Relaxed structures: InTeS

In InTeS, every In atom was replaced by Al, Ga or Tl. Each began in the structure of InTeS, and the atoms and the lattice relaxed within its symmetry.

InTeS (P21/c), relaxed in PBEsol (VASP):
{"group": "P2_1/c", "cell": {"a": 7.125, "b": 5.277, "c": 8.606, "beta": 90.04}, "sites": [["In", "4e", 0.1387, 0.2425, 0.6253], ["S", "4e", 0.0535, 0.7494, 0.1252], ["Te", "4e", 0.4789, 0.6942, 0.3802]]}

InTeS (P21/c), relaxed in revTPSS (VASP):
{"group": "P2_1/c", "cell": {"a": 7.114, "b": 5.468, "c": 8.463, "beta": 90.08}, "sites": [["In", "4e", 0.1451, 0.2244, 0.6257], ["S", "4e", 0.0555, 0.7487, 0.6249], ["Te", "4e", 0.4752, 0.6876, 0.383]]}

AlTeS (P21/c), relaxed in PBEsol (VASP):
{"group": "P2_1/c", "cell": {"a": 6.632, "b": 4.433, "c": 9.275, "beta": 90.03}, "sites": [["Al", "4e", 0.1178, 0.7492, 0.375], ["S", "4e", 0.0132, 0.7491, 0.125], ["Te", "4e", 0.4873, 0.2335, 0.1247]]}

AlTeS (P21/c), relaxed in revTPSS (VASP):
{"group": "P2_1/c", "cell": {"a": 6.505, "b": 4.547, "c": 9.229, "beta": 90.07}, "sites": [["Al", "4e", 0.1207, 0.2495, 0.1252], ["S", "4e", 0.004, 0.2477, 0.3749], ["Te", "4e", 0.4796, 0.7091, 0.3766]]}

GaTeS (P21/c), unstable to distortion according to a learned potential, relaxed in PBEsol (VASP) (doubtful: two programs disagree under PBEsol):
{"group": "P2_1/c", "cell": {"a": 6.692, "b": 5.552, "c": 7.604, "beta": 90.89}, "sites": [["Ga", "4e", 0.1388, 0.6725, 0.8734], ["S", "4e", 0.0574, 0.2441, 0.3784], ["Te", "4e", 0.489, 0.2049, 0.1227]]}

GaTeS (P21/c), unstable to distortion according to a learned potential, relaxed in revTPSS (VASP):
{"group": "P2_1/c", "cell": {"a": 6.71, "b": 5.604, "c": 7.685, "beta": 90.88}, "sites": [["Ga", "4e", 0.1436, 0.6715, 0.8768], ["S", "4e", 0.0513, 0.2414, 0.3759], ["Te", "4e", 0.487, 0.1998, 0.1206]]}

TlTeS (P21/c), relaxed in PBEsol (VASP):
{"group": "P2_1/c", "cell": {"a": 7.201, "b": 5.663, "c": 8.155, "beta": 90.67}, "sites": [["S", "4e", 0.085, 0.2494, 0.379], ["Te", "4e", 0.4739, 0.1886, 0.1153], ["Tl", "4e", 0.1402, 0.7338, 0.8718]]}

TlTeS (P21/c), relaxed in revTPSS (VASP):
{"group": "P2_1/c", "cell": {"a": 7.2, "b": 5.781, "c": 8.305, "beta": 90.52}, "sites": [["S", "4e", 0.0733, 0.2499, 0.8763], ["Te", "4e", 0.4718, 0.1807, 0.1139], ["Tl", "4e", 0.1467, 0.7239, 0.8739]]}

AlTeS (P21/c), held on the lattice of InTeS, relaxed in r2SCAN (VASP):
{"group": "P2_1/c", "cell": {"a": 7.19, "b": 5.249, "c": 8.967, "beta": 90.06}, "sites": [["Al", "4e", 0.1221, 0.6929, 0.8776], ["S", "4e", 0.0092, 0.2285, 0.373], ["Te", "4e", 0.4879, 0.6957, 0.3807]]}

AlTeS (P21/c), held on the lattice of InTeS, relaxed in PBEsol (VASP):
{"group": "P2_1/c", "cell": {"a": 7.144, "b": 5.199, "c": 8.747, "beta": 90.06}, "sites": [["Al", "4e", 0.1188, 0.2087, 0.6241], ["S", "4e", 0.0229, 0.7387, 0.1259], ["Te", "4e", 0.4907, 0.2058, 0.1212]]}

AlTeS (P21/c), held on the lattice of InTeS, relaxed in revTPSS (VASP):
{"group": "P2_1/c", "cell": {"a": 7.113, "b": 5.405, "c": 8.576, "beta": 90.22}, "sites": [["Al", "4e", 0.1317, 0.1802, 0.6232], ["S", "4e", 0.0182, 0.7303, 0.1269], ["Te", "4e", 0.4961, 0.1978, 0.1189]]}
